Relaxed structures: Cs2Se3

In Cs2Se3, a fraction x of the Cs atoms was replaced by K. Every composition used one cell of 10 atoms with 4 of these sites, and the atoms and the lattice relaxed.

Cs3KSe6 (Cm), relaxed in LDA (GPAW):
{"group": "Cm", "cell": {"a": 11.347, "b": 7.395, "c": 7.645, "beta": 91.16}, "sites": [["Cs", "2a", 0.0814, 0.5, 0.6827], ["Cs", "2a", 0.0885, 0, 0.9526], ["Cs", "2a", 0.4138, 0.5, 0.464], ["K", "2a", 0.4039, 0, 0.1765], ["Se", "2a", 0.219, 0, 0.4954], ["Se", "2a", 0.2867, 0.5, 0.0184], ["Se", "4b", 0.17, 0.2586, 0.3165], ["Se", "4b", 0.3332, 0.2445, 0.8377]]}

CsKSe3 (Cmc21), relaxed in LDA (GPAW):
{"group": "Cmc2_1", "cell": {"a": 7.697, "b": 10.544, "c": 7.487}, "sites": [["Cs", "4a", 0, 0.4312, 0.1727], ["K", "4a", 0, 0.095, 0.9575], ["Se", "4a", 0, 0.2126, 0.5216], ["Se", "8b", 0.2382, 0.1718, 0.3236]]}

CsK3Se6 (Cm), relaxed in PBE (VASP):
{"group": "Cm", "cell": {"a": 10.849, "b": 7.87, "c": 8.012, "beta": 91.46}, "sites": [["Cs", "2a", 0.4251, 0, 0.8251], ["K", "2a", 0.0862, 0.5, 0.3256], ["K", "2a", 0.0985, 0, 0.045], ["K", "2a", 0.4012, 0.5, 0.5423], ["Se", "2a", 0.2057, 0, 0.4798], ["Se", "2a", 0.2919, 0.5, 0.0047], ["Se", "4b", 0.1615, 0.2395, 0.6566], ["Se", "4b", 0.3343, 0.2581, 0.1832]]}

CsK3Se6 (Cm), relaxed in LDA (GPAW):
{"group": "Cm", "cell": {"a": 10.38, "b": 7.491, "c": 7.42, "beta": 91.98}, "sites": [["Cs", "2a", 0.4276, 0, 0.8288], ["K", "2a", 0.0839, 0.5, 0.3243], ["K", "2a", 0.0943, 0, 0.0373], ["K", "2a", 0.4054, 0.5, 0.5459], ["Se", "2a", 0.2109, 0, 0.4678], ["Se", "2a", 0.2854, 0.5, 0.9902], ["Se", "4b", 0.1653, 0.2455, 0.6641], ["Se", "4b", 0.331, 0.2521, 0.1898]]}
